Relaxed structures: CeZrO2S2

One point defect at a time was put into CeZrO2S2: S vacancy (next to 3 Ce); Ce vacancy. The perfect cell has 24 atoms. Its lattice was held, and the atoms relaxed.

A neutral S vacancy (next to 3 Ce) in CeZrO2S2 (R3m), 24-atom cell, spin-polarized, relaxed in PBE+D3(BJ) (VASP):
{"group": "R3m", "cell": {"a": 7.555, "c": 26.359}, "sites": [["Ce", "3a", 0, 0, 0.0257], ["Ce", "9b", 0.0056, 0.5028, 0.0276], ["O", "3a", 0, 0, 0.115], ["O", "3a", 0, 0, 0.3908], ["O", "9b", 0.0049, 0.5025, 0.1158], ["O", "9b", 0.007, 0.5035, 0.3909], ["S", "3a", 0, 0, 0.859], ["S", "9b", 0.001, 0.5005, 0.8608], ["S", "9b", 0.167, 0.334, 0.9665], ["Zr", "3a", 0, 0, 0.4735], ["Zr", "9b", 0.1668, 0.3336, 0.8057]]}

A neutral Ce vacancy in CeZrO2S2 (R3m), 24-atom cell, relaxed in PBE+D3(BJ) (VASP):
23
Lattice="-3.7775 6.5429 0 -7.5551 0 0 3.7775 -2.181 8.7862" pbc="T T T"
S -3.756 2.162 0.728
S -9.386 5.413 0.692
S -7.462 2.145 0.775
S -5.594 5.38 0.775
S -1.76 1.01 2.87
S -3.547 0.087 3.405
S -1.855 3.019 3.405
S -5.609 3.232 3.584
Ce -1.838 -1.175 5.239
Ce 0.093 2.17 5.239
Ce -3.765 2.167 5.27
O -1.81 1.039 5.947
O -7.369 4.248 5.948
O -5.632 1.166 5.986
O -3.831 4.285 5.986
O -1.862 -1.069 7.486
O -3.659 2.107 7.508
O -0.01 2.138 7.486
O 1.963 -1.139 7.602
Zr -5.61 0.972 8.084
Zr -1.828 1.049 8.097
Zr -7.56 4.358 8.068
Zr -3.652 4.363 8.084
